Crystal record: Mn3PtAs (P-4m2)

This crystal was built from Mn3PtN (Pm-3m) by replacing N by As.

How was it computed?
Structure relaxed by r2SCAN in the program VASP. Also run on that structure: TPSS (VASP). Relaxed separately: PBEsol (VASP).

Computing times, on virtual CPUs of a shared AMD EPYC server
Method | k-points | One run
r2SCAN (VASP) | 8×8×4 | 4 min on 16 CPUs
PBEsol (VASP) | 8×8×4 | 3.7 min on 6 CPUs
TPSS (VASP) | 8×8×4 | 16 min on 6 CPUs
One run is the wall time to compute the 10-atom cell from scratch, at fixed geometry with those k-points, plus any analysis of its bands, orbitals and charges, which differs between methods.

An atom moved by 1.1 Å as the cell relaxed, so its bonds may not be those that it was built with. The cell's proportions changed by 47% as it relaxed. r2SCAN tends to overstate a metal's moments. The formation energy's elemental references include antiferromagnetic fcc Mn. The density of states is a broadened average over interpolated bands, and can be 20% or more from the value at the Fermi level itself. Bulk Mn3PtAs was computed with one antiparallel order, which can lower its symmetry. At its relaxed geometry under PBEsol, the parallel order ends about 260 meV per magnetic atom higher, and no other order was tried. That test may not hold for r2SCAN, which finds much larger moments.

What does the calculation predict?
Property | Method and value
Formation energy (eV/atom) | r2SCAN gives −0.154, PBEsol gives 0.296
Volume per atom (Å³) | r2SCAN gives 19.69, PBEsol gives 17.63
Density of states within 0.4 eV of E_F (states/eV per atom) | r2SCAN gives 0.41, PBEsol gives 0.77, TPSS gives 0.60

It has no band gap in r2SCAN. The machine-learned potential PET-OMat-S has no result, as it relaxes the crystal to another structure.

Where are the atoms?
The crystal is tetragonal (P-4m2). Its 10-atom cell in extended XYZ format, in Å:
10
Lattice="-4.0324 0 0 0 -4.0324 0 0 0 12.1105" pbc="T T T"
As -2.016 -2.016 3.028
As -2.016 -2.016 9.083
Mn 0 -2.016 4.366
Mn -2.016 -2.016 0
Mn -2.016 0 1.689
Mn 0 -2.016 10.422
Mn -2.016 -2.016 6.055
Mn -2.016 0 7.744
Pt 0 0 0
Pt 0 0 6.055